Relaxed structures: Te2PtS6

A uniaxial stress strained Te2PtS6 along [010]. Positive strain is tensile. Indices refer to the conventional cell of the ordered crystal (C2/m). The atoms and the rest of the lattice relaxed, so that the only stress is the imposed one.

Te2PtS6 (C2/m), relaxed in HSE06+D3 (VASP):
{"group": "C2/m", "cell": {"a": 11.957, "b": 3.583, "c": 11.188, "beta": 113.49}, "sites": [["Pt", "2a", 0, 0, 0], ["S", "4i", 0.0412, 0, 0.8114], ["S", "4i", 0.1368, 0.5, 0.0947], ["S", "4i", 0.2102, 0.5, 0.638], ["Te", "4i", 0.1288, 0.5, 0.3147]]}

Te2PtS6 (C2/m), relaxed in rev-vdW-DF2 (VASP):
{"group": "C2/m", "cell": {"a": 11.51, "b": 3.661, "c": 10.846, "beta": 113.34}, "sites": [["Pt", "2a", 0, 0, 0], ["S", "4i", 0.0326, 0, 0.7961], ["S", "4i", 0.1465, 0.5, 0.0857], ["S", "4i", 0.1759, 0.5, 0.6186], ["Te", "4i", 0.1484, 0.5, 0.326]]}

Te2PtS6 (C2/m), relaxed in optPBE-vdW (VASP):
{"group": "C2/m", "cell": {"a": 11.896, "b": 3.695, "c": 11.096, "beta": 114.65}, "sites": [["Pt", "2a", 0, 0, 0], ["S", "4i", 0.0297, 0, 0.7983], ["S", "4i", 0.1444, 0.5, 0.0877], ["S", "4i", 0.1789, 0.5, 0.6176], ["Te", "4i", 0.1492, 0.5, 0.3247]]}

Te2PtS6 (C2/m), -0.75% uniaxial strain along [010], relaxed in HSE06+D3 (VASP):
{"group": "C2/m", "cell": {"a": 11.97, "b": 3.555, "c": 11.218, "beta": 113.4}, "sites": [["Pt", "2a", 0, 0, 0], ["S", "4i", 0.0418, 0, 0.8123], ["S", "4i", 0.1371, 0.5, 0.0952], ["S", "4i", 0.2105, 0.5, 0.638], ["Te", "4i", 0.1281, 0.5, 0.3144]]}

Te2PtS6 (C2/m), -0.75% uniaxial strain along [010], relaxed in rev-vdW-DF2 (VASP):
{"group": "C2/m", "cell": {"a": 11.524, "b": 3.633, "c": 10.889, "beta": 113.28}, "sites": [["Pt", "2a", 0, 0, 0], ["S", "4i", 0.0334, 0, 0.7974], ["S", "4i", 0.1469, 0.5, 0.0867], ["S", "4i", 0.1764, 0.5, 0.6191], ["Te", "4i", 0.1476, 0.5, 0.3256]]}

Te2PtS6 (C2/m), -0.75% uniaxial strain along [010], relaxed in r2SCAN+D3(BJ) (VASP):
{"group": "C2/m", "cell": {"a": 11.622, "b": 3.585, "c": 11.032, "beta": 112.12}, "sites": [["Pt", "2a", 0, 0, 0], ["S", "4i", 0.039, 0, 0.8047], ["S", "4i", 0.1422, 0.5, 0.09], ["S", "4i", 0.1967, 0.5, 0.6347], ["Te", "4i", 0.1357, 0.5, 0.3188]]}

Te2PtS6 (C2/m), -0.75% uniaxial strain along [010], relaxed in optPBE-vdW (VASP):
{"group": "C2/m", "cell": {"a": 11.913, "b": 3.667, "c": 11.142, "beta": 114.6}, "sites": [["Pt", "2a", 0, 0, 0], ["S", "4i", 0.0305, 0, 0.7997], ["S", "4i", 0.1447, 0.5, 0.0887], ["S", "4i", 0.1796, 0.5, 0.6183], ["Te", "4i", 0.1484, 0.5, 0.3242]]}

Te2PtS6 (C2/m), +0.75% uniaxial strain along [010], relaxed in HSE06+D3 (VASP):
{"group": "C2/m", "cell": {"a": 11.941, "b": 3.609, "c": 11.143, "beta": 113.46}, "sites": [["Pt", "2a", 0, 0, 0], ["S", "4i", 0.0404, 0, 0.8101], ["S", "4i", 0.1364, 0.5, 0.0939], ["S", "4i", 0.2099, 0.5, 0.6382], ["Te", "4i", 0.1296, 0.5, 0.3151]]}

Te2PtS6 (C2/m), +0.75% uniaxial strain along [010], relaxed in rev-vdW-DF2 (VASP):
{"group": "C2/m", "cell": {"a": 11.496, "b": 3.688, "c": 10.804, "beta": 113.39}, "sites": [["Pt", "2a", 0, 0, 0], ["S", "4i", 0.0317, 0, 0.7948], ["S", "4i", 0.1462, 0.5, 0.0847], ["S", "4i", 0.1754, 0.5, 0.618], ["Te", "4i", 0.1491, 0.5, 0.3264]]}

Te2PtS6 (C2/m), +0.75% uniaxial strain along [010], relaxed in r2SCAN+D3(BJ) (VASP):
{"group": "C2/m", "cell": {"a": 11.589, "b": 3.639, "c": 10.958, "beta": 112.41}, "sites": [["Pt", "2a", 0, 0, 0], ["S", "4i", 0.0374, 0, 0.8025], ["S", "4i", 0.1418, 0.5, 0.0889], ["S", "4i", 0.1947, 0.5, 0.6336], ["Te", "4i", 0.1379, 0.5, 0.3198]]}

Te2PtS6 (C2/m), +0.75% uniaxial strain along [010], relaxed in optPBE-vdW (VASP):
{"group": "C2/m", "cell": {"a": 11.885, "b": 3.723, "c": 11.045, "beta": 114.65}, "sites": [["Pt", "2a", 0, 0, 0], ["S", "4i", 0.0287, 0, 0.7968], ["S", "4i", 0.144, 0.5, 0.0867], ["S", "4i", 0.1784, 0.5, 0.6168], ["Te", "4i", 0.1498, 0.5, 0.3252]]}

Te2PtS6 (C2/m), +1.5% uniaxial strain along [010], relaxed in HSE06+D3 (VASP):
{"group": "C2/m", "cell": {"a": 11.925, "b": 3.636, "c": 11.133, "beta": 113.73}, "sites": [["Pt", "2a", 0, 0, 0], ["S", "4i", 0.04, 0, 0.8097], ["S", "4i", 0.1362, 0.5, 0.0938], ["S", "4i", 0.2093, 0.5, 0.6377], ["Te", "4i", 0.1302, 0.5, 0.3153]]}

Te2PtS6 (C2/m), +1.5% uniaxial strain along [010], relaxed in rev-vdW-DF2 (VASP):
{"group": "C2/m", "cell": {"a": 11.484, "b": 3.716, "c": 10.76, "beta": 113.46}, "sites": [["Pt", "2a", 0, 0, 0], ["S", "4i", 0.0307, 0, 0.7933], ["S", "4i", 0.1459, 0.5, 0.0837], ["S", "4i", 0.1746, 0.5, 0.6173], ["Te", "4i", 0.1499, 0.5, 0.3268]]}

Te2PtS6 (C2/m), +1.5% uniaxial strain along [010], relaxed in r2SCAN+D3(BJ) (VASP):
{"group": "C2/m", "cell": {"a": 11.567, "b": 3.666, "c": 10.922, "beta": 112.54}, "sites": [["Pt", "2a", 0, 0, 0], ["S", "4i", 0.0365, 0, 0.8013], ["S", "4i", 0.1417, 0.5, 0.0883], ["S", "4i", 0.1935, 0.5, 0.633], ["Te", "4i", 0.1391, 0.5, 0.3203]]}

Te2PtS6 (C2/m), +1.5% uniaxial strain along [010], relaxed in optPBE-vdW (VASP):
{"group": "C2/m", "cell": {"a": 11.868, "b": 3.75, "c": 11.0, "beta": 114.69}, "sites": [["Pt", "2a", 0, 0, 0], ["S", "4i", 0.0277, 0, 0.7953], ["S", "4i", 0.1438, 0.5, 0.0856], ["S", "4i", 0.1776, 0.5, 0.6161], ["Te", "4i", 0.1508, 0.5, 0.3256]]}

Te2PtS6 (C2/m), +1.5% uniaxial strain along [010], other dimensions held, relaxed in HSE06+D3 (VASP):
{"group": "C2/m", "cell": {"a": 11.954, "b": 3.636, "c": 11.185, "beta": 113.45}, "sites": [["Pt", "2a", 0, 0, 0], ["S", "4i", 0.0409, 0, 0.811], ["S", "4i", 0.1353, 0.5, 0.0938], ["S", "4i", 0.2121, 0.5, 0.6392], ["Te", "4i", 0.1282, 0.5, 0.3139]]}

Te2PtS6 (C2/m), +1.5% uniaxial strain along [010], other dimensions held, relaxed in rev-vdW-DF2 (VASP):
{"group": "C2/m", "cell": {"a": 11.51, "b": 3.716, "c": 10.846, "beta": 113.34}, "sites": [["Pt", "2a", 0, 0, 0], ["S", "4i", 0.0322, 0, 0.7958], ["S", "4i", 0.145, 0.5, 0.0851], ["S", "4i", 0.178, 0.5, 0.6195], ["Te", "4i", 0.1476, 0.5, 0.3256]]}

Te2PtS6 (C2/m), +1.5% uniaxial strain along [010], other dimensions held, relaxed in r2SCAN+D3(BJ) (VASP):
{"group": "C2/m", "cell": {"a": 11.604, "b": 3.666, "c": 10.996, "beta": 112.29}, "sites": [["Pt", "2a", 0, 0, 0], ["S", "4i", 0.038, 0, 0.8034], ["S", "4i", 0.1405, 0.5, 0.089], ["S", "4i", 0.1976, 0.5, 0.6351], ["Te", "4i", 0.1361, 0.5, 0.3187]]}

Te2PtS6 (C2/m), +1.5% uniaxial strain along [010], other dimensions held, relaxed in optPBE-vdW (VASP):
{"group": "C2/m", "cell": {"a": 11.9, "b": 3.75, "c": 11.098, "beta": 114.66}, "sites": [["Pt", "2a", 0, 0, 0], ["S", "4i", 0.0293, 0, 0.798], ["S", "4i", 0.143, 0.5, 0.0872], ["S", "4i", 0.181, 0.5, 0.6185], ["Te", "4i", 0.1484, 0.5, 0.3243]]}
